Relaxed structures: Sr2ScNbO6

In Sr2ScNbO6, every Sr atom was replaced by Ba or Pb. Each began in the structure of Sr2ScNbO6, and the atoms and the lattice relaxed within its symmetry.

Ba2ScNbO6 (Amm2), held on the lattice of Sr2ScNbO6, relaxed in PBEsol (Quantum ESPRESSO):
{"group": "Amm2", "cell": {"a": 8.058, "b": 5.714, "c": 5.743}, "sites": [["Ba", "4c", 0.2693, 0, 0.0015], ["Nb", "2a", 0, 0, 0.4862], ["O", "4c", 0.2371, 0, 0.5153], ["O", "4d", 0, 0.2495, 0.2595], ["O", "4e", 0.5, 0.2489, 0.2563], ["Sc", "2b", 0.5, 0, 0.5064]]}
